Relaxed structures: RuCo2Al

The outermost plane of Al on both faces of a (110) film of RuCo2Al was replaced by Ti, Ga or Pt. The film has 16 atoms in its cell. They relaxed, at the in-plane lattice that an earlier step gave it.

A (110) film of RuCo2Al, about 8 Å thick, spin-polarized, relaxed in PBEsol:
16
Lattice="4.0831 0 0 0 5.7743 0 0 0 19.1246" pbc="T T F"
Al 2.042 2.887 6.436
Ru 2.042 0 6.544
Co 0 1.36 6.604
Co 0 4.414 6.604
Co 2.042 1.437 8.542
Ru 0 2.887 8.47
Co 2.042 4.337 8.542
Al 0 0 8.596
Al 2.042 2.887 10.529
Co 0 1.45 10.582
Co 0 4.324 10.582
Ru 2.042 0 10.655
Co 2.042 1.527 12.52
Co 2.042 4.248 12.52
Ru 0 2.887 12.58
Al 0 0 12.688

A (110) film of RuCo2Al, about 8 Å thick, with Ti for the outermost Al, spin-polarized, relaxed in PBEsol:
16
Lattice="4.0831 0 0 0 5.7743 0 0 0 19.2518" pbc="T T F"
Ti 2.042 2.887 6.445
Ru 2.042 0 6.536
Co 0 1.367 6.7
Co 0 4.407 6.7
Co 2.042 1.444 8.548
Co 2.042 4.33 8.548
Ru 0 2.887 8.561
Al 0 0 8.702
Al 2.042 2.887 10.55
Ru 2.042 0 10.691
Co 0 1.443 10.704
Co 0 4.331 10.704
Co 2.042 1.52 12.552
Co 2.042 4.254 12.552
Ru 0 2.887 12.716
Ti 0 0 12.807

A (110) film of RuCo2Al, about 8 Å thick, with Ga for the outermost Al, spin-polarized, relaxed in PBEsol:
16
Lattice="4.0831 0 0 0 5.7743 0 0 0 19.2518" pbc="T T F"
Ga 2.042 2.887 6.439
Ru 2.042 0 6.614
Co 0 1.387 6.669
Co 0 4.387 6.669
Al 0 0 8.649
Co 2.042 1.447 8.59
Ru 0 2.887 8.576
Co 2.042 4.327 8.59
Al 2.042 2.887 10.603
Ru 2.042 0 10.676
Co 0 1.44 10.661
Co 0 4.334 10.661
Co 2.042 1.5 12.582
Ru 0 2.887 12.638
Co 2.042 4.275 12.582
Ga 0 0 12.813

A (110) film of RuCo2Al, about 8 Å thick, with Pt for the outermost Al, spin-polarized, relaxed in PBEsol:
16
Lattice="4.0831 0 0 0 5.7743 0 0 0 19.2518" pbc="T T F"
Ru 2.042 0 6.64
Co 0 1.325 6.551
Pt 2.042 2.887 6.598
Co 0 4.449 6.551
Ru 0 2.887 8.463
Al 0 0 8.6
Co 2.042 1.415 8.68
Co 2.042 4.359 8.68
Co 0 1.472 10.572
Co 0 4.302 10.572
Al 2.042 2.887 10.651
Ru 2.042 0 10.789
Ru 0 2.887 12.612
Pt 0 0 12.654
Co 2.042 1.562 12.701
Co 2.042 4.212 12.701
